Tb3GeCoSe7 (P63)

The starting structure is that of Ce3CuGeSe7 (P63), with Ce replaced by Tb, and Cu replaced by Co.

VASP relaxed the atoms and the lattice in PBE, with PBE PAW potentials (Co, Ge_d, Se, Tb_3), a 520 eV cutoff, Gaussian smearing of 0.05 eV and 3×3×4 k-points along the computed cell's own vectors. The spins are collinear and spin–orbit coupling is left out, so no moment has an orbital part. An atom's moment is the part within a sphere round it, so the atoms' moments needn't add up to the cell's. In a test, such moments on V to Ni lay typically 0.2 to 0.4 μB from measured ordered moments. In a test, a search of spin orders like the one below ended with antiparallel spins for three in four known antiferromagnets, and with parallel ones for seven in eight ferromagnets.

Computing times, on virtual CPUs of a shared Intel Xeon server
Method | k-points | Work | Runs | Total CPU time
PBE (VASP) | 3×3×4 | 1 cell of 24 atoms, relaxed | 16 | 9.8 h
A total includes any relaxation, mostly from another method's geometry, and further runs for band edges, spin states, other properties or references, whose cells and meshes can differ.

The atoms moved far, or the cell changed much in shape, as it relaxed. So its bonds may not be those of the starting structure. The 4f electrons of Tb are frozen in the core, as in Tb³⁺, so no computed moment includes theirs. By Hund's rules the free ion has 9 μB, from spin and orbit together, and a crystal's field can lower that. The PBE formation energy is against the pure elements, each relaxed by the same method. It includes the fitted corrections of Wang et al. (2021) that the Materials Project uses: −0.472 eV for each Se. In a test on known compounds, such values lay typically 0.05 eV per atom from measured enthalpies, and over 0.18 in one case of ten. It doesn't show whether the crystal is stable against other compounds.

The crystal is hexagonal (P63). Its 24-atom cell in POSCAR format:
Tb3GeCoSe7
1.0
10.0892 0 0
-5.0446 8.7375 0
0 0 6.4071
Co Ge Se Tb
2 2 14 6
Direct
0 0 0.9619
0 0 0.4619
0.3333 0.6667 0.3682
0.6667 0.3333 0.8682
0.5242 0.0864 0.0265
0.1357 0.8935 0.2078
0.2422 0.1357 0.7078
0.0864 0.5622 0.5265
0.1065 0.2422 0.2078
0.3333 0.6667 0.9932
0.5622 0.4758 0.0265
0.4378 0.5242 0.5265
0.8643 0.1065 0.7078
0.4758 0.9136 0.5265
0.9136 0.4378 0.0265
0.8935 0.7578 0.7078
0.6667 0.3333 0.4932
0.7578 0.8643 0.2078
0.7954 0.1543 0.2944
0.1543 0.3589 0.7944
0.3589 0.2046 0.2944
0.2046 0.8457 0.7944
0.6411 0.7954 0.7944
0.8457 0.6411 0.2944

Spin moments in μB, without the 4f electrons of Tb, in the same order of atoms:
PBE: 1.73 −1.73 0.00 0.00 0.00 0.00 0.00 0.00 0.00 0.00 0.00 0.00 0.00 0.00 0.00 0.00 0.00 0.00 0.03 −0.03 0.03 −0.03 −0.03 0.03

Net spin moment of the 24-atom cell, without the 4f electrons of Tb: PBE gives 0.00 μB
Formation energy: PBE gives −1.480 eV/atom
Volume: PBE gives 23.53 Å³ per atom

In PBE the state given has antiparallel spins that cancel, and a gap at the computed k-points. Its spins started with sizes of 4 μB on Co. The crystal was first relaxed from a start with parallel spins, and one other pattern of signs was then tried at that geometry. That lay 9 meV per atom of Co below the first state, so it was relaxed in its turn and is the one given. The first had parallel spins, with a net moment of 4.11 μB for this cell. So small a difference leaves the true order open. The same was done from low starting moments on Co, which ended 42 meV per atom higher, with no moment on Co. The relaxation kept the symmetry of the atoms and their starting spins. Any distortions of under 0.02 Å were then averaged out.